Relaxed structures: RhIn

In RhIn, every Rh atom was replaced by Pd or Sb. Each began in the structure of RhIn, and the atoms and the lattice relaxed within its symmetry.

SbIn (Pm-3m), unstable to distortion according to a learned potential, relaxed in PBEsol (Quantum ESPRESSO):
{"group": "Pm-3m", "cell": {"a": 3.728}, "sites": [["In", "1a", 0, 0, 0], ["Sb", "1b", 0.5, 0.5, 0.5]]}

SbIn (Pm-3m), unstable to distortion according to a learned potential, relaxed in LAK (VASP):
{"group": "Pm-3m", "cell": {"a": 3.882}, "sites": [["In", "1a", 0, 0, 0], ["Sb", "1b", 0.5, 0.5, 0.5]]}

SbIn (Pm-3m), held on the lattice of RhIn, relaxed in PBEsol (Quantum ESPRESSO):
{"group": "Pm-3m", "cell": {"a": 3.185}, "sites": [["In", "1a", 0, 0, 0], ["Sb", "1b", 0.5, 0.5, 0.5]]}

SbIn (Pm-3m), held on the lattice of RhIn, relaxed in LAK (VASP):
{"group": "Pm-3m", "cell": {"a": 3.267}, "sites": [["In", "1a", 0, 0, 0], ["Sb", "1b", 0.5, 0.5, 0.5]]}
